Relaxed structures: RuMnO4

In RuMnO4, every Ru atom was replaced by Ti, Mo or Pt. Each began in the structure of RuMnO4, and the atoms and the lattice relaxed within its symmetry.

MoMnO4 (Cmmm), spin-polarized, unstable to distortion according to a learned potential, relaxed in PBE (Quantum ESPRESSO) (doubtful):
{"group": "Cmmm", "cell": {"a": 6.488, "b": 6.783, "c": 2.928}, "sites": [["Mn", "2c", 0, 0.5, 0.5], ["Mo", "2a", 0, 0, 0], ["O", "4g", 0.2037, 0.5, 0], ["O", "4j", 0, 0.2021, 0.5]]}
